Relaxed structures: RuRh

Films of RuRh with (11-20) faces were cut to different thicknesses. Each has the bulk's composition, and bare surfaces. Indices refer to the conventional cell of the ordered crystal (R-3m). On the cubic axes of the simpler crystal in which Ru and Rh aren't told apart, (11-20) is of the type {110}. The in-plane lattice was held at the bulk's, and all atoms relaxed.

RuRh (R-3m), relaxed in PBE (CP2K):
{"group": "R-3m", "cell": {"a": 2.705, "c": 13.311}, "sites": [["Rh", "3a", 0, 0, 0], ["Ru", "3b", 0, 0, 0.5]]}

The (11-20) surface of RuRh (R-3m), 4.0 Å film, relaxed in PBE (CP2K):
6
Lattice="4.704 -0.0009 0 -1.5551 4.4203 0 0 0 15.6624" pbc="T T F"
Ru 2.352 0 6.607
Rh -0.778 2.21 6.572
Rh 0 0 7.831
Ru 1.574 2.21 7.831
Ru 2.352 0 9.056
Rh -0.778 2.21 9.09

The (11-20) surface of RuRh (R-3m), 6.7 Å film, relaxed in PBE (CP2K):
10
Lattice="4.704 -0.0009 0 -1.5551 4.4203 0 0 0 18.3247" pbc="T T F"
Ru 2.352 0 6.623
Rh -0.778 2.21 6.552
Rh 0 0 7.732
Ru 1.574 2.21 7.77
Ru 2.352 0 9.162
Rh -0.778 2.21 9.162
Rh 0 0 10.593
Ru 1.574 2.21 10.555
Ru 2.352 0 11.702
Rh -0.778 2.21 11.773
